Crystal record: PuRhIn (P-62m)

This crystal was built from PuRhGa (P-62m) by replacing Ga by In.

Method
The geometry is from PBEsol (our DFT code, 420 eV cutoff) under symmetry constraints. Values from the hybrid HSE06 (our DFT code) follow a separate relaxation.

Computing times, on virtual CPUs of a shared AMD EPYC server
Method | k-points | One run
PBEsol (our DFT code) | 6×6×9 | 1.9 min on 4 CPUs
r2SCAN (VASP) | 6×6×9 | not given
mBEEF (VASP) | 6×6×9 | not given
HISS (our DFT code) | 6×6×9 | 8.3 min on 16 CPUs
HSE06 (our DFT code) | 6×6×9 | 8.6 min on 16 CPUs
One run is the wall time to compute the 9-atom cell from scratch, at fixed geometry with those k-points, plus any analysis of its bands, orbitals and charges, which differs between methods.

In compounds of U, Np and Pu the orbital moment opposes the spin and is usually the larger, so a spin moment doesn't compare with a measured moment. Several 5f metals to which DFT gives moments, such as δ-Pu and UAl2, really have no magnetic order. Spin-orbit coupling is strong in a 5f shell, and a method leaves it out unless its name or settings say otherwise. Spin-orbit coupling splits 5f bands by about 1 eV, so the gaps, masses and densities of states of a method without it are rough. Energies that count from Pu use its fcc form with parallel spins, and not the stable α phase. PBEsol: Without a Hubbard U, the 5f levels lie too near the Fermi level, and PBEsol's volumes for magnetic 5f compounds are typically 4 to 5% below the measured ones. HSE06: A partly filled 5f shell can settle in one of several states, which need not be the lowest, nor the same in every cell. HSE06 tends to make a metal's bands too wide and its moments too large, so a GGA is often nearer to measurement. The density of states is a broadened average over interpolated bands, and can be 20% or more from the value at the Fermi level itself. Bulk PuRhIn was computed with parallel spins. At its relaxed geometry under PBEsol, the lower of two antiparallel starts ends about 25 meV per magnetic atom lower, so the moment, gap and stability given are not the ground state's.

Structure
{"space_group": "P-62m (No. 189)", "abc_angstrom": [7.345, 7.345, 3.968], "angles": [90, 90, 120], "sites": [["In", "3g", 0, 0.7482, 0.5], ["Rh", "2d", 0.3333, 0.6667, 0.5], ["Rh", "1a", 0, 0, 0], ["Pu", "3f", 0, 0.4125, 0]]}

Properties
Method | Formation energy (eV/atom) | Spin moment per atom (μB) | Volume per atom (Å³) | Density of states at E_F (states/eV per atom)
PBEsol | −0.553 | 1.74 | 20.60 | 2.68
HSE06 | n/a | 1.77 | 21.87 | 0.59

It has no band gap in PBEsol, and the states at the Fermi level are mainly Pu f. It has none in HISS or HSE06 either. r2SCAN in the program VASP disagrees on the formation energy, giving −0.702 eV/atom. The machine-learned potential SevenNet-0 has no result, as it relaxes the crystal to another structure.